Relaxed structures: CuInO2

In CuInO2, one In atom in 7 was replaced by Ca, Rh or Re. All runs used one cell of 28 atoms, in which the atoms and the lattice relaxed.

Ca substituting for In in CuInO2 (R-3m), 1 in 7, spin-polarized, relaxed in r2SCAN:
{"group": "R-3", "cell": {"a": 8.795, "c": 17.356}, "sites": [["Ca", "3b", 0, 0, 0.5], ["Cu", "3a", 0, 0, 0], ["Cu", "18f", 0.0548, 0.7993, 0.6666], ["In", "18f", 0.0466, 0.8094, 0.1677], ["O", "6c", 0, 0, 0.1059], ["O", "18f", 0.0476, 0.8089, 0.7711], ["O", "18f", 0.0527, 0.7973, 0.5627]]}

Ca substituting for In in CuInO2 (R-3m), 1 in 7, spin-polarized, relaxed in PBEsol:
{"group": "R-3", "cell": {"a": 8.792, "c": 17.301}, "sites": [["Ca", "3b", 0, 0, 0.5], ["Cu", "3a", 0, 0, 0], ["Cu", "18f", 0.0563, 0.7984, 0.6664], ["In", "18f", 0.0467, 0.8095, 0.168], ["O", "6c", 0, 0, 0.1059], ["O", "18f", 0.0479, 0.8085, 0.7708], ["O", "18f", 0.0528, 0.7984, 0.5626]]}

Ca substituting for In in CuInO2 (R-3m), 1 in 7, spin-polarized, relaxed in r2SCAN+rVV10:
{"group": "R-3", "cell": {"a": 8.752, "c": 17.344}, "sites": [["Ca", "3b", 0, 0, 0.5], ["Cu", "3a", 0, 0, 0], ["Cu", "18f", 0.0546, 0.7994, 0.6666], ["In", "18f", 0.0467, 0.8094, 0.1676], ["O", "6c", 0, 0, 0.1058], ["O", "18f", 0.0475, 0.8088, 0.7711], ["O", "18f", 0.0525, 0.7975, 0.5629]]}

Rh substituting for In in CuInO2 (R-3m), 1 in 7, relaxed in r2SCAN:
{"group": "R-3", "cell": {"a": 8.672, "c": 17.253}, "sites": [["Cu", "3b", 0, 0, 0.5], ["Cu", "18f", 0.0432, 0.2217, 0.1656], ["In", "18f", 0.05, 0.2411, 0.666], ["O", "6c", 0, 0, 0.3949], ["O", "18f", 0.0443, 0.2253, 0.0597], ["O", "18f", 0.0494, 0.2375, 0.2716], ["Rh", "3a", 0, 0, 0]]}

Rh substituting for In in CuInO2 (R-3m), 1 in 7, relaxed in PBEsol:
{"group": "R-3", "cell": {"a": 8.674, "c": 17.177}, "sites": [["Cu", "3a", 0, 0, 0], ["Cu", "18f", 0.0429, 0.8235, 0.6653], ["In", "18f", 0.0501, 0.8089, 0.1661], ["O", "6c", 0, 0, 0.105], ["O", "18f", 0.0438, 0.8211, 0.5594], ["O", "18f", 0.0498, 0.8124, 0.7712], ["Rh", "3b", 0, 0, 0.5]]}

Rh substituting for In in CuInO2 (R-3m), 1 in 7, relaxed in r2SCAN+rVV10:
{"group": "R-3", "cell": {"a": 8.631, "c": 17.239}, "sites": [["Cu", "3b", 0, 0, 0.5], ["Cu", "18f", 0.0432, 0.2217, 0.1656], ["In", "18f", 0.0501, 0.2411, 0.666], ["O", "6c", 0, 0, 0.395], ["O", "18f", 0.0442, 0.2253, 0.0599], ["O", "18f", 0.0495, 0.2375, 0.2715], ["Rh", "3a", 0, 0, 0]]}

Rh substituting for In in CuInO2 (R-3m), 1 in 7, relaxed in HISS:
{"group": "R-3", "cell": {"a": 8.613, "c": 17.224}, "sites": [["Cu", "3b", 0, 0, 0.5], ["Cu", "18f", 0.0457, 0.2275, 0.1655], ["In", "18f", 0.0501, 0.2409, 0.6665], ["O", "6c", 0, 0, 0.3942], ["O", "18f", 0.0447, 0.2255, 0.059], ["O", "18f", 0.0497, 0.2384, 0.272], ["Rh", "3a", 0, 0, 0]]}

Rh substituting for In in CuInO2 (R-3m), 1 in 7, relaxed in HSE06:
{"group": "R-3", "cell": {"a": 8.673, "c": 17.274}, "sites": [["Cu", "3b", 0, 0, 0.5], ["Cu", "18f", 0.0451, 0.2257, 0.1654], ["In", "18f", 0.0502, 0.2411, 0.6664], ["O", "6c", 0, 0, 0.3943], ["O", "18f", 0.0445, 0.2246, 0.0589], ["O", "18f", 0.0498, 0.2382, 0.2719], ["Rh", "3a", 0, 0, 0]]}

Re substituting for In in CuInO2 (R-3m), 1 in 7, spin-polarized, relaxed in r2SCAN:
{"group": "R-3", "cell": {"a": 8.764, "c": 17.308}, "sites": [["Cu", "3a", 0, 0, 0], ["Cu", "18f", 0.0399, 0.8228, 0.666], ["In", "18f", 0.0471, 0.8093, 0.1659], ["O", "6c", 0, 0, 0.1049], ["O", "18f", 0.0433, 0.8227, 0.559], ["O", "18f", 0.0465, 0.8094, 0.772], ["Re", "3b", 0, 0, 0.5]]}

Re substituting for In in CuInO2 (R-3m), 1 in 7, spin-polarized, relaxed in PBEsol:
{"group": "R-3", "cell": {"a": 8.772, "c": 17.221}, "sites": [["Cu", "3b", 0, 0, 0.5], ["Cu", "18f", 0.0385, 0.2136, 0.1658], ["In", "18f", 0.0471, 0.2379, 0.6658], ["O", "6c", 0, 0, 0.3954], ["O", "18f", 0.0427, 0.2186, 0.059], ["O", "18f", 0.0466, 0.2367, 0.2716], ["Re", "3a", 0, 0, 0]]}

Re substituting for In in CuInO2 (R-3m), 1 in 7, spin-polarized, relaxed in r2SCAN+rVV10:
{"group": "R-3", "cell": {"a": 8.722, "c": 17.295}, "sites": [["Cu", "3b", 0, 0, 0.5], ["Cu", "18f", 0.04, 0.2175, 0.1659], ["In", "18f", 0.0471, 0.2377, 0.666], ["O", "6c", 0, 0, 0.3952], ["O", "18f", 0.0433, 0.2209, 0.0592], ["O", "18f", 0.0466, 0.2373, 0.2718], ["Re", "3a", 0, 0, 0]]}
